Orthorhombic IrCu2Al4 from first principles

The starting structure is a calculated one from the Alexandria database (agm006023860).

Method
Our DFT code relaxed the cell in r2SCAN, with our DFT code's soft PAW datasets, plane waves to 500 eV, Gaussian smearing of 0.1 eV. A copy was also relaxed with the hybrid HSE06 (our DFT code), PBEsol (our DFT code) and the machine-learned potential PET-OMAD-S.

Computing times, on virtual CPUs of a shared AMD EPYC server
Method | k-points | One run
r2SCAN (our DFT code) | 7×7×9 | 43 s on 1 CPU
r2SCAN (VASP) | 7×7×9 | not given
PBEsol (our DFT code) | 7×7×9 | 36 s on 1 CPU
v2-sregTM (VASP) | 7×7×9 | not given
r2SCAN+SOC (our DFT code) | 7×7×9 | 75 s on 1 CPU
HSE06 (our DFT code) | 6×6×7 | 89 s on 2 CPUs
PET-OMAD-S | n/a | under 1 s on 1 CPU
One run is the wall time to compute the 7-atom cell from scratch, at fixed geometry with those k-points, plus any analysis of its bands, orbitals and charges, which differs between methods.

HSE06 tends to make a metal's bands too wide and its moments too large, so a GGA is often nearer to measurement. The density of states is a broadened average over interpolated bands, and can be 20% or more from the value at the Fermi level itself. The k-mesh alone can make changes of about 3% in the density of states, so its trend here is hardly resolved.

Properties
Property | r2SCAN | HSE06 | PBEsol | PET-OMAD-S
Formation energy (eV/atom) | −0.529 | −0.554 | −0.475 | −0.471
Volume per atom (Å³) | 14.33 | 14.44 | 14.26 | 14.27
Bulk modulus (GPa) | n/a | 143 | 147 | 134
Density of states at E_F (states/eV per atom) | 0.23 | 0.19 | 0.24 | n/a
Shear modulus (GPa) | n/a | 90 | 90 | 79
Debye temperature from elasticity (K) | n/a | 486 | 486 | 454
Highest phonon at Γ (cm⁻¹) | n/a | 386 | 390 | 390

It has no band gap in r2SCAN. It has none in HSE06 either.

Stability
At 0 K, PBEsol finds no imaginary vibration at the zone centre.

Structure
Orthorhombic, Cmmm (No. 65), with a = 6.084 Å, b = 8.087 Å, c = 4.078 Å
Al 4e (1/4, 1/4, 0), 4h (0.274, 0, 1/2)
Cu 4j (0, 0.238, 1/2)
Ir 2a (0, 0, 0)